Relaxed structures: CuGaOTe

Hydrostatic pressure was applied to CuGaOTe. The atoms and the lattice relaxed at each pressure.

CuGaOTe (P3m1), at 1.5 GPa, relaxed in PBEsol (VASP):
{"group": "P3m1", "cell": {"a": 3.537, "c": 6.564}, "sites": [["Cu", "1a", 0, 0, 0.5814], ["Ga", "1c", "2/3", "1/3", 0.9343], ["O", "1a", 0, 0, 0.8869], ["Te", "1c", "2/3", "1/3", 0.3581]]}

CuGaOTe (P3m1), at 3 GPa, relaxed in PBEsol (VASP):
{"group": "P3m1", "cell": {"a": 3.515, "c": 6.522}, "sites": [["Cu", "1a", 0, 0, 0.582], ["Ga", "1c", "2/3", "1/3", 0.9335], ["O", "1a", 0, 0, 0.8887], ["Te", "1c", "2/3", "1/3", 0.3565]]}

CuGaOTe (P3m1), at 4.5 GPa, relaxed in PBEsol (VASP):
{"group": "P3m1", "cell": {"a": 3.496, "c": 6.482}, "sites": [["Cu", "1a", 0, 0, 0.5824], ["Ga", "1c", "2/3", "1/3", 0.9326], ["O", "1a", 0, 0, 0.8904], ["Te", "1c", "2/3", "1/3", 0.3551]]}
